Tetragonal SrCaPd8Sn4 from first principles

SrCaPd8Sn4 was built from SrCaNi8Sn4 (I422) by replacing Ni by Pd.

VASP relaxed the cell in r2SCAN, with PBE PAW potentials (Ca_sv, Sr_sv, Pd, Sn_d), a 450 eV cutoff, Gaussian smearing of 0.1 eV. That geometry also served for the hybrid HSE06 (VASP). A copy was also relaxed with PBEsol (VASP) and the machine-learned potential SevenNet-0.

Computing times, on virtual CPUs of a shared AMD EPYC server
Method | k-points | One run
r2SCAN (VASP) | 6×6×6 | not given
r2SCAN (GPAW) | 6×6×6 | 18 min on 8 CPUs
PBEsol (VASP) | 6×6×6 | not given
TPSS (VASP) | 6×6×6 | not given
HSE06 (VASP) | 6×6×6 | not given
N12-SX (VASP) | 6×6×6 | not given
SevenNet-0 | n/a | under 1 s on 1 CPU
One run is the wall time to compute the 14-atom cell from scratch, at fixed geometry with those k-points, plus any analysis of its bands, orbitals and charges, which differs between methods. HSE06 (VASP) takes its exact exchange from every second k-point along each axis. N12-SX (VASP) takes its exact exchange from every second k-point along each axis.

HSE06 tends to make a metal's bands too wide and its moments too large, so a GGA is often nearer to measurement. The density of states is a broadened average over interpolated bands, and can be 20% or more from the value at the Fermi level itself.

The crystal is tetragonal (I422). Its primitive cell in extended XYZ format, in Å:
14
Lattice="-7.1402 -0.1542 0 2.2062 -6.7925 0 2.467 3.4734 5.732" pbc="T T T"
Ca -2.467 -3.473 0
Pd -3.865 -3.39 2.837
Pd 0.539 -1.293 2.895
Pd -0.584 -5.721 1.188
Pd -2.743 1.038 4.544
Pd -1.069 -3.556 2.837
Pd -0.539 1.293 2.895
Pd 2.743 -1.038 4.544
Pd -4.35 -1.226 1.188
Sr 0 0 0
Sn -2.15 -1.085 2.866
Sn -4.99 0.931 2.866
Sn 1.103 -3.396 1.125
Sn 1.103 -3.396 4.607

Property | Method and value
Formation energy (eV/atom) | r2SCAN gives −0.675, PBEsol gives −0.683, SevenNet-0 gives −0.693
Volume per atom (Å³) | r2SCAN gives 20.00, PBEsol gives 19.51, SevenNet-0 gives 20.45
Bulk modulus (GPa) | SevenNet-0 gives 107
Density of states within 0.4 eV of E_F (states/eV per atom) | r2SCAN gives 0.39, HSE06 gives 0.31, PBEsol gives 0.41

It has no band gap in r2SCAN. It has none in HSE06 or N12-SX either. r2SCAN-L in the program VASP has no result, as it failed a test of convergence.

At 0 K, SevenNet-0 finds no imaginary vibration at the zone centre.